Relaxed structures: BaTiF6

Films of BaTiF6 with (11-20) faces were cut to different thicknesses. Each has the bulk's composition, and bare surfaces. The in-plane lattice was held at the bulk's, and all atoms relaxed.

BaTiF6 (R-3m), relaxed in HSE06:
{"group": "R-3m", "cell": {"a": 7.452, "c": 7.285}, "sites": [["Ba", "3a", 0, 0, 0], ["F", "18h", 0.1028, 0.5514, 0.321], ["Ti", "3b", 0, 0, 0.5]]}

The (11-20) surface of BaTiF6 (R-3m), 3.7 Å film, relaxed in HSE06:
8
Lattice="4.9411 0.0122 0 -1.3777 6.3405 0 0 0 15.5825" pbc="T T F"
F 3.457 0.943 6.521
F 0.107 5.41 6.521
Ti 2.471 0.006 7.791
F 1.315 1.517 7.791
Ba -0.689 3.17 7.791
F 2.248 4.836 7.791
F 3.457 0.943 9.062
F 0.107 5.41 9.062

The (11-20) surface of BaTiF6 (R-3m), 3.7 Å film, relaxed in PBEsol:
8
Lattice="4.8893 0.0001 0 -1.3786 6.2587 0 0 0 15.5825" pbc="T T F"
F 3.465 0.902 6.516
F 0.046 5.357 6.516
Ti 2.445 0 7.791
F 1.344 1.559 7.791
Ba -0.689 3.129 7.791
F 2.167 4.7 7.791
F 3.465 0.902 9.067
F 0.046 5.357 9.067

The (11-20) surface of BaTiF6 (R-3m), 3.7 Å film, relaxed in r2SCAN:
8
Lattice="4.9079 0.0078 0 -1.374 6.2922 0 0 0 15.5825" pbc="T T F"
F 3.508 0.868 6.518
F 0.026 5.432 6.518
Ti 2.454 0.004 7.791
F 1.409 1.606 7.791
Ba -0.687 3.146 7.791
F 2.125 4.694 7.791
F 3.508 0.868 9.065
F 0.026 5.432 9.065

The (11-20) surface of BaTiF6 (R-3m), 7.4 Å film, relaxed in HSE06:
16
Lattice="4.9411 0.0122 0 -1.3777 6.3405 0 0 0 19.2753" pbc="T T F"
F 3.584 0.871 6.436
F -0.021 5.482 6.436
Ti 2.471 0.006 7.573
F 1.507 1.62 7.65
F 2.056 4.733 7.65
Ba -0.689 3.17 8.047
F 3.587 0.691 8.991
F -0.023 5.662 8.991
F 0.666 2.492 10.284
F 2.898 3.861 10.284
Ba 0 0 11.228
F 2.745 1.563 11.625
F 0.818 4.79 11.625
Ti 1.782 3.176 11.702
F 0.668 2.312 12.839
F 2.896 4.041 12.839

The (11-20) surface of BaTiF6 (R-3m), 7.4 Å film, relaxed in PBEsol:
16
Lattice="4.8893 0.0001 0 -1.3786 6.2587 0 0 0 19.2753" pbc="T T F"
F 3.577 0.856 6.449
F -0.066 5.402 6.449
Ti 2.445 0 7.585
F 1.501 1.631 7.663
F 2.009 4.628 7.663
Ba -0.689 3.129 8.057
F 3.567 0.671 9.01
F -0.056 5.588 9.01
F 0.633 2.459 10.265
F 2.878 3.8 10.265
Ba 0 0 11.218
F 2.699 1.499 11.613
F 0.812 4.76 11.613
Ti 1.755 3.129 11.69
F 0.623 2.273 12.826
F 2.888 3.986 12.826

The (11-20) surface of BaTiF6 (R-3m), 7.4 Å film, relaxed in r2SCAN:
16
Lattice="4.9079 0.0078 0 -1.374 6.2922 0 0 0 19.2753" pbc="T T F"
F 3.604 0.83 6.452
F -0.07 5.47 6.452
Ti 2.454 0.004 7.597
F 1.54 1.654 7.665
F 1.993 4.646 7.665
Ba -0.687 3.146 8.023
F 3.585 0.665 9.014
F -0.051 5.635 9.014
F 0.636 2.489 10.261
F 2.898 3.811 10.261
Ba 0 0 11.253
F 2.68 1.5 11.61
F 0.853 4.8 11.61
Ti 1.767 3.15 11.678
F 0.617 2.324 12.823
F 2.917 3.976 12.823

The (11-20) surface of BaTiF6 (R-3m), 11.1 Å film, relaxed in HSE06:
24
Lattice="4.9411 0.0122 0 -1.3777 6.3405 0 0 0 22.9681" pbc="T T F"
F 3.589 0.85 6.462
F -0.025 5.503 6.462
Ti 2.471 0.006 7.638
F 1.538 1.649 7.661
F 2.025 4.704 7.661
Ba -0.689 3.17 7.888
F 3.603 0.674 9.013
F -0.04 5.679 9.013
F 0.586 2.547 10.2
F 2.977 3.806 10.2
Ba 0 0 11.484
F 2.544 1.484 11.484
Ti 1.782 3.176 11.484
F 1.019 4.869 11.484
F 0.586 2.547 12.768
F 2.977 3.806 12.768
F 3.603 0.674 13.955
F -0.04 5.679 13.955
Ba -0.689 3.17 15.08
Ti 2.471 0.006 15.33
F 1.538 1.649 15.307
F 2.025 4.704 15.307
F 3.589 0.85 16.506
F -0.025 5.503 16.506

The (11-20) surface of BaTiF6 (R-3m), 11.1 Å film, relaxed in PBEsol:
24
Lattice="4.8893 0.0001 0 -1.3786 6.2587 0 0 0 22.9681" pbc="T T F"
F 3.579 0.836 6.497
F -0.068 5.423 6.497
Ti 2.445 0 7.674
F 1.532 1.659 7.695
F 1.979 4.6 7.695
Ba -0.689 3.129 7.923
F 3.585 0.653 9.055
F -0.075 5.606 9.055
F 0.557 2.495 10.198
F 2.954 3.764 10.198
Ba 0 0 11.484
F 2.522 1.434 11.484
Ti 1.755 3.129 11.484
F 0.989 4.825 11.484
F 0.557 2.495 12.771
F 2.954 3.764 12.771
F 3.585 0.653 13.913
F -0.075 5.606 13.913
Ba -0.689 3.129 15.045
Ti 2.445 0 15.294
F 1.532 1.659 15.273
F 1.979 4.6 15.273
F 3.579 0.836 16.471
F -0.068 5.423 16.471

The (11-20) surface of BaTiF6 (R-3m), 11.1 Å film, relaxed in r2SCAN:
24
Lattice="4.9079 0.0078 0 -1.374 6.2922 0 0 0 22.9681" pbc="T T F"
F 3.604 0.81 6.494
F -0.07 5.49 6.494
Ti 2.454 0.004 7.677
F 1.567 1.678 7.696
F 1.967 4.622 7.696
Ba -0.687 3.146 7.9
F 3.602 0.65 9.054
F -0.068 5.65 9.054
F 0.566 2.521 10.195
F 2.968 3.779 10.195
Ba 0 0 11.484
F 2.529 1.451 11.484
Ti 1.767 3.15 11.484
F 1.005 4.849 11.484
F 0.566 2.521 12.773
F 2.968 3.779 12.773
F 3.602 0.65 13.914
F -0.068 5.65 13.914
Ba -0.687 3.146 15.068
Ti 2.454 0.004 15.291
F 1.567 1.678 15.272
F 1.967 4.622 15.272
F 3.604 0.81 16.474
F -0.07 5.49 16.474

The (11-20) surface of BaTiF6 (R-3m), 14.8 Å film, relaxed in HSE06:
32
Lattice="4.9411 0.0122 0 -1.3777 6.3405 0 0 0 26.6609" pbc="T T F"
F 3.586 0.856 6.428
F -0.022 5.497 6.428
Ti 2.471 0.006 7.592
F 1.53 1.64 7.641
F 2.034 4.712 7.641
Ba -0.689 3.17 7.919
F 3.602 0.679 8.979
F -0.038 5.674 8.979
F 0.589 2.55 10.216
F 2.974 3.803 10.216
Ba 0 0 11.345
F 2.53 1.473 11.484
Ti 1.782 3.176 11.538
F 1.033 4.88 11.484
F 0.577 2.568 12.794
F 2.987 3.784 12.794
F 3.676 0.614 13.867
F -0.112 5.739 13.867
Ti 2.471 0.006 15.123
F 1.722 1.709 15.176
F 1.842 4.643 15.176
Ba -0.689 3.17 15.316
F 3.663 0.633 16.445
F -0.099 5.72 16.445
F 0.651 2.504 17.682
F 2.913 3.849 17.682
Ba 0 0 18.742
F 2.722 1.542 19.02
F 0.841 4.811 19.02
Ti 1.782 3.176 19.069
F 0.667 2.327 20.233
F 2.897 4.026 20.233

The (11-20) surface of BaTiF6 (R-3m), 14.8 Å film, relaxed in PBEsol:
32
Lattice="4.8893 0.0001 0 -1.3786 6.2587 0 0 0 26.6609" pbc="T T F"
F 3.574 0.844 6.475
F -0.064 5.415 6.475
Ti 2.445 0 7.64
F 1.52 1.648 7.687
F 1.991 4.611 7.687
Ba -0.689 3.129 7.968
F 3.582 0.661 9.034
F -0.071 5.597 9.034
F 0.56 2.502 10.233
F 2.951 3.757 10.233
Ba 0 0 11.363
F 2.503 1.42 11.502
F 1.008 4.839 11.502
Ti 1.755 3.129 11.56
F 0.545 2.521 12.817
F 2.966 3.738 12.817
F 3.655 0.608 13.844
F -0.144 5.65 13.844
Ti 2.445 0 15.101
F 1.698 1.71 15.159
F 1.813 4.549 15.159
Ba -0.689 3.129 15.298
F 3.64 0.628 16.428
F -0.129 5.631 16.428
F 0.618 2.468 17.627
F 2.892 3.791 17.627
Ba 0 0 18.693
F 2.681 1.481 18.974
Ti 1.755 3.129 19.021
F 0.83 4.777 18.974
F 0.626 2.285 20.186
F 2.885 3.974 20.186

The (11-20) surface of BaTiF6 (R-3m), 14.8 Å film, relaxed in r2SCAN:
32
Lattice="4.9079 0.0078 0 -1.374 6.2922 0 0 0 26.6609" pbc="T T F"
F 3.601 0.818 6.469
F -0.067 5.482 6.469
Ti 2.454 0.004 7.641
F 1.557 1.669 7.682
F 1.977 4.631 7.682
Ba -0.687 3.146 7.933
F 3.598 0.658 9.03
F -0.064 5.642 9.03
F 0.571 2.527 10.222
F 2.962 3.773 10.222
Ba 0 0 11.381
F 2.515 1.439 11.502
Ti 1.767 3.15 11.546
F 1.019 4.861 11.502
F 0.555 2.538 12.808
F 2.979 3.762 12.808
F 3.666 0.615 13.853
F -0.132 5.685 13.853
Ti 2.454 0.004 15.114
F 1.706 1.715 15.159
F 1.828 4.585 15.159
Ba -0.687 3.146 15.28
F 3.649 0.627 16.439
F -0.116 5.673 16.439
F 0.623 2.496 17.631
F 2.911 3.804 17.631
Ba 0 0 18.728
F 2.664 1.484 18.979
Ti 1.767 3.15 19.02
F 0.87 4.816 18.979
F 0.62 2.336 20.192
F 2.914 3.964 20.192
